Crystal record: La8Zn (I4/mmm)

The starting structure is a calculated one from the Alexandria database (agm003267123).

How was it computed?
We optimised the atoms and lattice with plane-wave r2SCAN in our DFT code, keeping the symmetry. We then ran the hybrid HSE06 (our DFT code) on the result. For comparison we relaxed it with PBEsol (our DFT code) and the machine-learned potential MACE-MPA-0.

Computing times, on virtual CPUs of a shared AMD EPYC server
Method | k-points | One run
r2SCAN (our DFT code) | 7×7×7 | 83 s on 2 CPUs
r2SCAN (VASP) | 7×7×7 | not given
PBEsol (our DFT code) | 7×7×7 | 80 s on 1 CPU
r2SCAN+SOC (our DFT code) | 7×7×7 | 3.4 min on 2 CPUs
HSE06 (our DFT code) | 7×7×7 | 70 s on 16 CPUs
HSEsol (our DFT code) | 7×7×7 | 2 min on 16 CPUs
MACE-MPA-0 | n/a | under 1 s on 1 CPU
One run is the wall time to compute the 9-atom cell from scratch, at fixed geometry with those k-points, plus any analysis of its bands, orbitals and charges, which differs between methods.

HSE06 tends to make a metal's bands too wide and its moments too large, so a GGA is often nearer to measurement. The density of states is a broadened average over interpolated bands, and can be 20% or more from the value at the Fermi level itself.

Where are the atoms?
The crystal is tetragonal (I4/mmm). Its primitive cell in extended XYZ format, in Å:
9
Lattice="-5.4756 5.4756 2.5339 5.4756 -5.4756 2.5339 5.4756 5.4756 -2.5339" pbc="T T T"
Zn 0 0 0
La 3.639 3.639 0
La 1.836 1.836 2.534
La 1.836 -1.836 2.534
La -1.836 1.836 2.534
La 3.395 0 0
La 7.556 0 0
La 0 3.395 0
La 0 7.556 0

What does the calculation predict?
Property | Method and value
Formation energy (eV/atom) | r2SCAN gives −0.003, PBEsol gives −0.002, MACE-MPA-0 gives −0.011
Volume per atom (Å³) | r2SCAN gives 33.76, PBEsol gives 31.18, MACE-MPA-0 gives 33.76
Bulk modulus (GPa) | PBEsol gives 30, MACE-MPA-0 gives 27
Density of states at E_F (states/eV per atom) | r2SCAN gives 1.40, HSE06 gives 1.16, PBEsol gives 1.47
Shear modulus (GPa) | PBEsol gives 12, MACE-MPA-0 gives 16
Debye temperature from elasticity (K) | PBEsol gives 139, MACE-MPA-0 gives 162

It has no band gap in r2SCAN, and the states at the Fermi level are mainly La d. It has none in HSE06 or HSEsol either.

What is known of its stability?
At 0 K, PBEsol finds no imaginary vibration at the zone centre.